Crystal record: ScWPt2 (Amm2)

This crystal was built from ScTaPt2 (Amm2; itself made from ZrSi by substitution) by replacing Ta by W.

How was it computed?
Structure relaxed by PBEsol in the program GPAW. Relaxed separately: the machine-learned potential MACE-MPA-0.

Computing times, on virtual CPUs of a shared server
Method | k-points | One run
PBEsol (GPAW) | 8×14×14 | 3.1 min on 8 CPUs
MACE-MPA-0 | n/a | under 1 s on 1 CPU
One run is the wall time to compute the 4-atom cell from scratch, at fixed geometry with those k-points, plus any analysis of its bands, orbitals and charges, which differs between methods.

The density of states is a broadened average over interpolated bands, and can be 20% or more from the value at the Fermi level itself. The Fermi velocity is from interpolated bands, which at times puts it 10 to 20% too low.

Where are the atoms?
The crystal is orthorhombic (Amm2). Its primitive cell in fractional coordinates:
a, b, c = 4.479, 5.293, 5.293 Å; α, β, γ = 31.1°, 90°, 90°
Sc 0.5 0.6515 0.6515
W 0 0.3475 0.3475
Pt 0 0.0864 0.0864
Pt 0.5 0.9146 0.9146

What is known of its stability?
At 0 K, MACE-MPA-0 finds it unstable against strain.

What does the calculation predict?
Property | PBEsol | MACE-MPA-0
Formation energy (eV/atom) | −0.581 | −0.567
Volume per atom (Å³) | 16.20 | 16.60
Density of states at E_F (states/eV per atom) | 0.48 | n/a
Mean Fermi velocity (10⁵ m/s) | 2.9 | n/a

It has no band gap in PBEsol, and the states at the Fermi level are mainly W d, Pt d and Sc d.